Relaxed structures: Pd8Pb3Si

Hydrostatic pressure was applied to Pd8Pb3Si. The atoms and the lattice relaxed at each pressure.

Pd8Pb3Si (P-6m2), at 4 GPa, relaxed in r2SCAN (VASP):
{"group": "P-6m2", "cell": {"a": 4.497, "c": 11.522}, "sites": [["Pb", "1f", "2/3", "1/3", 0.5], ["Pb", "2h", "1/3", "2/3", 0.2571], ["Pd", "1c", "1/3", "2/3", 0], ["Pd", "1d", "1/3", "2/3", 0.5], ["Pd", "2g", 0, 0, 0.1157], ["Pd", "2g", 0, 0, 0.3716], ["Pd", "2i", "2/3", "1/3", 0.2042], ["Si", "1e", "2/3", "1/3", 0]]}

Pd8Pb3Si (P-6m2), at 4 GPa, relaxed in PBEsol (VASP):
{"group": "P-6m2", "cell": {"a": 4.47, "c": 11.337}, "sites": [["Pb", "1f", "2/3", "1/3", 0.5], ["Pb", "2h", "1/3", "2/3", 0.2562], ["Pd", "1c", "1/3", "2/3", 0], ["Pd", "1d", "1/3", "2/3", 0.5], ["Pd", "2g", 0, 0, 0.1165], ["Pd", "2g", 0, 0, 0.3716], ["Pd", "2i", "2/3", "1/3", 0.2083], ["Si", "1e", "2/3", "1/3", 0]]}

Pd8Pb3Si (P-6m2), at 8 GPa, relaxed in r2SCAN (VASP):
{"group": "P-6m2", "cell": {"a": 4.472, "c": 11.357}, "sites": [["Pb", "1f", "2/3", "1/3", 0.5], ["Pb", "2h", "1/3", "2/3", 0.2563], ["Pd", "1c", "1/3", "2/3", 0], ["Pd", "1d", "1/3", "2/3", 0.5], ["Pd", "2g", 0, 0, 0.1164], ["Pd", "2g", 0, 0, 0.3715], ["Pd", "2i", "2/3", "1/3", 0.2074], ["Si", "1e", "2/3", "1/3", 0]]}

Pd8Pb3Si (P-6m2), at 8 GPa, relaxed in PBEsol (VASP):
{"group": "P-6m2", "cell": {"a": 4.445, "c": 11.2}, "sites": [["Pb", "1f", "2/3", "1/3", 0.5], ["Pb", "2h", "1/3", "2/3", 0.2555], ["Pd", "1c", "1/3", "2/3", 0], ["Pd", "1d", "1/3", "2/3", 0.5], ["Pd", "2g", 0, 0, 0.1171], ["Pd", "2g", 0, 0, 0.3716], ["Pd", "2i", "2/3", "1/3", 0.211], ["Si", "1e", "2/3", "1/3", 0]]}

Pd8Pb3Si (P-6m2), at 12 GPa, relaxed in r2SCAN (VASP):
{"group": "P-6m2", "cell": {"a": 4.448, "c": 11.223}, "sites": [["Pb", "1f", "2/3", "1/3", 0.5], ["Pb", "2h", "1/3", "2/3", 0.2556], ["Pd", "1c", "1/3", "2/3", 0], ["Pd", "1d", "1/3", "2/3", 0.5], ["Pd", "2g", 0, 0, 0.1169], ["Pd", "2g", 0, 0, 0.3715], ["Pd", "2i", "2/3", "1/3", 0.21], ["Si", "1e", "2/3", "1/3", 0]]}

Pd8Pb3Si (P-6m2), at 12 GPa, relaxed in PBEsol (VASP):
{"group": "P-6m2", "cell": {"a": 4.421, "c": 11.086}, "sites": [["Pb", "1f", "2/3", "1/3", 0.5], ["Pb", "2h", "1/3", "2/3", 0.255], ["Pd", "1c", "1/3", "2/3", 0], ["Pd", "1d", "1/3", "2/3", 0.5], ["Pd", "2g", 0, 0, 0.1175], ["Pd", "2g", 0, 0, 0.3716], ["Pd", "2i", "2/3", "1/3", 0.2133], ["Si", "1e", "2/3", "1/3", 0]]}
